Relaxed structures from a DFT study of GaN (P63mc) with Mg on 2.78% of the Ga sites (1.2×10²¹ cm⁻³); periodic array of neutral dopants, at the undoped r2SCAN lattice

They can include metastable forms, forms that only their symmetry keeps from distorting, and reference structures, such as a clean host or a free molecule. Many lattices were held, and may come from another functional.

A doped cell (35 Ga, 1 Mg and 36 N atoms), relaxed in r2SCAN on the undoped crystal's lattice:
72
Lattice="4.7758 -8.2719 0 -4.7758 -8.2719 0 0 0 -10.3689" pbc="T T T"
N 0 -14.706 -8.411
N -1.599 -11.945 -8.423
N 1.599 -11.945 -8.423
N -3.185 -9.198 -8.423
N 0 -9.191 -8.414
N 3.185 -9.198 -8.423
N -1.586 -6.429 -8.423
N 1.586 -6.429 -8.423
N 0 -3.676 -8.417
Ga 0 -12.857 -7.768
Ga -1.594 -10.111 -7.771
Ga 1.594 -10.111 -7.771
Ga -3.175 -7.358 -7.768
Ga 0 -7.351 -7.771
Ga 3.175 -7.358 -7.768
Ga -1.593 -4.596 -7.775
Ga 1.593 -4.596 -7.775
Ga 0 -1.838 -7.775
N 0 -12.79 -5.854
N -3.117 -7.391 -5.854
N 3.117 -7.391 -5.854
N -1.594 -10.111 -5.822
N 1.594 -10.111 -5.822
N 0 -7.35 -5.822
N -1.592 -4.595 -5.822
N 1.592 -4.595 -5.822
N 0 -1.839 -5.822
Mg 0 -14.706 -5.193
Ga -1.58 -11.95 -5.187
Ga 1.58 -11.95 -5.187
Ga -3.18 -9.18 -5.187
Ga 0 -9.191 -5.19
Ga 3.18 -9.18 -5.187
Ga -1.6 -6.443 -5.187
Ga 1.6 -6.443 -5.187
Ga 0 -3.676 -5.185
N 0 -14.706 -3.16
N -1.591 -11.948 -3.229
N 1.591 -11.948 -3.229
N -3.183 -9.191 -3.229
N 0 -9.191 -3.235
N 3.183 -9.191 -3.229
N -1.592 -6.435 -3.229
N 1.592 -6.435 -3.229
N 0 -3.676 -3.233
Ga 0 -12.883 -2.587
Ga -1.592 -10.11 -2.596
Ga 1.592 -10.11 -2.596
Ga 0 -7.352 -2.596
Ga -3.197 -7.345 -2.587
Ga 3.197 -7.345 -2.587
Ga -1.594 -4.597 -2.597
Ga 1.594 -4.597 -2.597
Ga 0 -1.836 -2.597
N 0 -12.86 -0.625
N -1.59 -10.109 -0.642
N 1.59 -10.109 -0.642
N -3.177 -7.357 -0.625
N 0 -7.355 -0.642
N 3.177 -7.357 -0.625
N -1.591 -4.595 -0.643
N 1.591 -4.595 -0.643
N 0 -1.84 -0.643
Ga 0 -14.706 0
Ga -1.594 -11.947 -0.001
Ga 1.594 -11.947 -0.001
Ga -3.184 -9.193 -0.001
Ga 0 -9.191 0.001
Ga 3.184 -9.193 -0.001
Ga -1.59 -6.433 -0.001
Ga 1.59 -6.433 -0.001
Ga 0 -3.676 -0.002
